Crystal record: Cd2Mg3ZnTe6 (P1)

This crystal was built from CdZn2Te3 (Cc) by replacing 75% of the Zn by Mg in an ordered pattern.

r2SCAN: meta-GGA DFT (our DFT code), gave the structure
G0W0@r2SCAN: many-body GW (VASP), at the r2SCAN geometry
PBEsol: plane-wave DFT (our DFT code), relaxed for itself

Computing times, on virtual CPUs of a shared AMD EPYC server
Method | k-points | One run
r2SCAN (our DFT code) | 4×4×3 | 1.8 min on 2 CPUs
PBEsol (our DFT code) | 4×4×3 | 2.4 min on 1 CPU
mBJ (VASP) | 4×4×3 | not given
TASK (VASP) | 4×4×3 | not given
HSE06 (our DFT code) | 2×2×2 | 84 s on 1 CPU
DD-PBE0 (VASP) | 2×2×2 | not given
G0W0@r2SCAN (VASP) | 2×2×2 | not given
evGW0@r2SCAN (VASP) | 2×2×1 | not given
One run is the wall time to compute the 12-atom cell from scratch, at fixed geometry with those k-points, plus any analysis of its bands, orbitals and charges, which differs between methods. One run of DD-PBE0 (VASP) leaves out the run for its permittivity.

The G0W0@r2SCAN gap is rough, as its basis and k-mesh aren't fully converged. Spin-orbit coupling is left out of the properties listed below, though the crystal holds Te.

The crystal is triclinic, P1 (No. 1), with a = 7.877 Å, b = 7.883 Å, c = 7.884 Å, α = 80.4°, β = 70.6°, γ = 60.0°. Its sites are Mg (0.421, 0.160, 0.999), (0.252, 0.498, 0.498), (0.747, 0.506, 0.999); Zn (0.584, 0.834, 0.500); Cd (0.084, 0.832, 0.998), (0.916, 0.169, 0.500); Te (0.541, 0.154, 0.622), (0.701, 0.833, 0.141), (0.380, 0.493, 0.124), (0.864, 0.518, 0.622), (0.226, 0.829, 0.616), (0.042, 0.173, 0.119).

Property | Method and value
Band gap (eV) | r2SCAN gives 2.08, G0W0@r2SCAN gives 2.80, PBEsol gives 1.49
Formation energy (eV/atom) | r2SCAN gives −0.806, PBEsol gives −0.599
Volume per atom (Å³) | r2SCAN gives 33.33, PBEsol gives 32.64
Mean static permittivity | r2SCAN gives 8.8, PBEsol gives 9.6

In r2SCAN the gap is direct; the valence edge is mainly Te p. The self-consistent evGW0@r2SCAN in the program VASP gives a band gap of 2.86 eV.

At 0 K, r2SCAN finds no imaginary vibration at the zone centre. Its r2SCAN energy of mixing from CdZn2Te3 and CdMg2Te3 in the Cc structure is +5 meV/atom.